Relaxed structures: LuScAl2O6

In LuScAl2O6, every Lu atom was replaced by Y, In, La or Bi. Each began in the structure of LuScAl2O6, and the atoms and the lattice relaxed within its symmetry.

BiScAl2O6 (P21/c), held on the lattice of LuScAl2O6, relaxed in PBEsol:
{"group": "P2_1/c", "cell": {"a": 5.158, "b": 5.172, "c": 9.652, "beta": 121.18}, "sites": [["Al", "4e", 0.2877, 0.5057, 0.7551], ["Bi", "2b", 0.5, 0, 0], ["O", "4e", 0.0192, 0.1612, 0.903], ["O", "4e", 0.2563, 0.6234, 0.915], ["O", "4e", 0.3863, 0.1772, 0.7308], ["Sc", "2c", 0, 0, 0.5]]}
